Computed properties of BaCdF4 (Cmc21)

BaCdF4 was built from BaMgF4 (Cmc21) by replacing Mg by Cd.

Method
Structure relaxed by r2SCAN in our DFT code. Also run on that structure: the hybrid HSE06 (our DFT code) and the hybrid DD-PBE0+SOC (our DFT code). Relaxed separately: PBEsol (our DFT code).

Computing times, on virtual CPUs of a shared Intel Xeon server
Method | k-points | One run
r2SCAN (our DFT code) | 6×6×4 | 6.8 min on 2 CPUs
PBEsol (our DFT code) | 6×6×4 | 2.8 min on 1 CPU
r2SCAN+D3(BJ)-ATM (our DFT code) | 6×6×4 | 4.3 min on 2 CPUs
HSE06 (our DFT code) | 4×4×3 | 2.3 min on 2 CPUs
DD-PBE0+SOC (our DFT code) | 4×4×3 | 18 min on 6 CPUs
HSE06+BSE (VASP) | 5×5×3 | not given
One run is the wall time to compute the 12-atom cell from scratch, at fixed geometry with those k-points, plus any analysis of its bands, orbitals and charges, which differs between methods. One run of DD-PBE0+SOC (our DFT code) leaves out the run for its permittivity. The time of a method with +BSE in its name includes its semilocal bands and screening, but not the run whose gap it borrows.

DD-PBE0 is a dielectric-dependent global hybrid on PBE, whose share of exact exchange is 1/ε∞. By the cell's electronic permittivity in r2SCAN, 1/ε∞ is 42.2%.

Structure
The crystal is orthorhombic (Cmc21). Its primitive cell in POSCAR format:
BaCdF4
1.0
2.1954 -7.964 0
2.1954 7.964 0
0 0 5.8711
F Cd Ba
8 2 2
Direct
0.9085 0.0915 0.0409
0.0915 0.9085 0.5409
0.7022 0.2978 0.7361
0.2978 0.7022 0.2361
0.678 0.322 0.2461
0.322 0.678 0.7461
0.5447 0.4553 0.8978
0.4553 0.5447 0.3978
0.584 0.416 0.5223
0.416 0.584 0.0223
0.8337 0.1663 0.4784
0.1663 0.8337 0.9784

Cd has 6 F at 2.18 to 2.29 Å.

Properties
Property | Method and value
Band gap (eV) | r2SCAN gives 4.61, HSE06 gives 5.95, PBEsol gives 3.89, DD-PBE0+SOC gives 8.66
Formation energy (eV/atom) | r2SCAN gives −3.305, PBEsol gives −3.007
Volume per atom (Å³) | r2SCAN gives 17.11, PBEsol gives 16.98
Mean static permittivity | r2SCAN gives 10.1, PBEsol gives 11.0
Bulk modulus (GPa) | PBEsol gives 48
Harmonic-mean electron mass (m_e) | r2SCAN gives 0.586, PBEsol gives 0.566
Harmonic-mean hole mass (m_e) | r2SCAN gives 1.99, PBEsol gives 2.15

In r2SCAN the gap is indirect; the valence edge is mainly F p and Cd d. Excitons were added by the Bethe-Salpeter equation (HSE06+BSE, in VASP), on PBEsol bands moved rigidly to the gap of HSE06. In tests, such excitons' binding energies lay up to 35% above those of published calculations. The ions are held still. In a polar crystal their screening weakens the real binding, at times severalfold if it is well under 1 eV. The equation's k-mesh and limited bands can put its refractive index 5% off, or 10% near the absorption edge. HSE06's gap is often 1 to 3 eV too narrow in a wide-gap crystal, and about 1 eV in a thin film, which puts the excitons too low by as much, and an index up to 15% too high. In HSE06+BSE, the lowest direct exciton's binding energy is 1.19 eV, the lowest bright exciton's energy is 5.09 eV and the mean refractive index at 589 nm is 1.61. The binding energy counts from the smallest direct gap, and that exciton is bright.

Stability
At 0 K, r2SCAN finds no imaginary vibration at the zone centre.